Computed properties of PdAgBr6 (C2/m)

This crystal was derived from PdCuBr6 (C2/m) by replacing Cu by Ag.

How was it computed?
The geometry is from r2SCAN+D3(BJ) (VASP, 450 eV cutoff) under symmetry constraints.

Computing times, on virtual CPUs of a shared Intel Xeon server
Method | k-points | One run
r2SCAN+D3(BJ) (VASP) | 7×7×6 | not given
r2SCAN+D3(BJ) (GPAW) | 7×7×6 | 5.6 min on 8 CPUs
TASK (VASP) | 7×7×6 | not given
PBEsol+DMFT (w2dynamics) | 6×6×6 | not given
One run is the wall time to compute the 8-atom cell from scratch, at fixed geometry with those k-points, plus any analysis of its bands, orbitals and charges, which differs between methods. DMFT's k-points and times are for primitive cells, which can have fewer atoms, and one run covers its bands and all the iterations of its loop.

The formation energy's elemental references include the Br2 molecule. The density of states is a broadened average over interpolated bands, and can be 20% or more from the value at the Fermi level itself. The k-mesh alone can make changes of about 3% in the density of states, so its trend here is hardly resolved.

Where are the atoms?
The crystal is monoclinic, C2/m (No. 12), with a = 6.571 Å, b = 10.744 Å, c = 6.691 Å, β = 105.4°. Its sites are Ag 2a (0, 0, 0); Br 4i (0.653, 0, 0.229), 8j (0.131, 0.1620, 0.298); Pd 2c (0, 0, 1/2).

What does the calculation predict?
Method | Formation energy (eV/atom) | Volume per atom (Å³) | Density of states at E_F (states/eV per atom)
r2SCAN+D3(BJ) | −0.457 | 28.47 | 0.35

It has no band gap in r2SCAN+D3(BJ), and the states at the Fermi level are mainly Br p and Ag d. The hybrid HSE06+D3(BJ) in the program VASP has no result, as it failed a test of convergence. Dynamical mean-field theory (PBEsol+DMFT in w2dynamics; U = 5.2 eV and J = 0.7 eV on Pd d; a static U of 3 eV on Br p) describes the paramagnet at 600 K. Such results depend on U and J, and some true Mott insulators stay metals. The paramagnet is a Fermi liquid. It has a mass enhancement of 1.0 and no large unscreened d moment.